Ru2PtCoSi4 (Pm)

Ru2PtCoSi4 was built from Ru2PtNiGe4 (Pm; itself made from NiGe by substitution) by replacing Ge by Si, then replacing Ni by Co.

The geometry is from PBE (Quantum ESPRESSO, 45 Ry cutoff) under symmetry constraints. Values from the machine-learned potential MACE-MPA-0 follow a separate relaxation.

Computing times, on virtual CPUs of a shared server
Method | k-points | One run
PBE (Quantum ESPRESSO) | 7×12×6 | 4.4 min on 16 CPUs
MACE-MPA-0 | n/a | under 1 s on 1 CPU
One run is the wall time to compute the 8-atom cell from scratch, at fixed geometry with those k-points, plus any analysis of its bands, orbitals and charges, which differs between methods.

The density of states is a broadened average over interpolated bands, and can be 20% or more from the value at the Fermi level itself. The spins were started parallel, and another order may lie lower.

The crystal is monoclinic (Pm). Its primitive cell in JSON:
{"lattice_angstrom": [[0.0, 5.5933, -0.0022], [3.0562, 0.0, 0.0], [0.0, 0.0347, -6.3228]], "species": ["Co", "Si", "Si", "Si", "Si", "Ru", "Ru", "Pt"], "fractional": [[0.4945, 0.5, 0.2961], [0.6772, 0.0, 0.0695], [0.3268, 0.5, 0.9545], [0.1978, 0.0, 0.4341], [0.8033, 0.5, 0.5454], [0.5034, 0.0, 0.6979], [0.994, 0.5, 0.2032], [0.003, 0.0, 0.7994]]}

Property | PBE | MACE-MPA-0
Formation energy (eV/atom) | −0.604 | −0.626
Spin moment per atom (μB) | 0.04 | n/a
Volume per atom (Å³) | 13.51 | 13.71
Bulk modulus (GPa) | n/a | 189
Density of states at E_F (states/eV per atom) | 0.36 | n/a

It has no band gap in PBE, and the states at the Fermi level are mainly Co d and Ru d.

At 0 K, MACE-MPA-0 finds no imaginary vibration in a supercell of 16 atoms.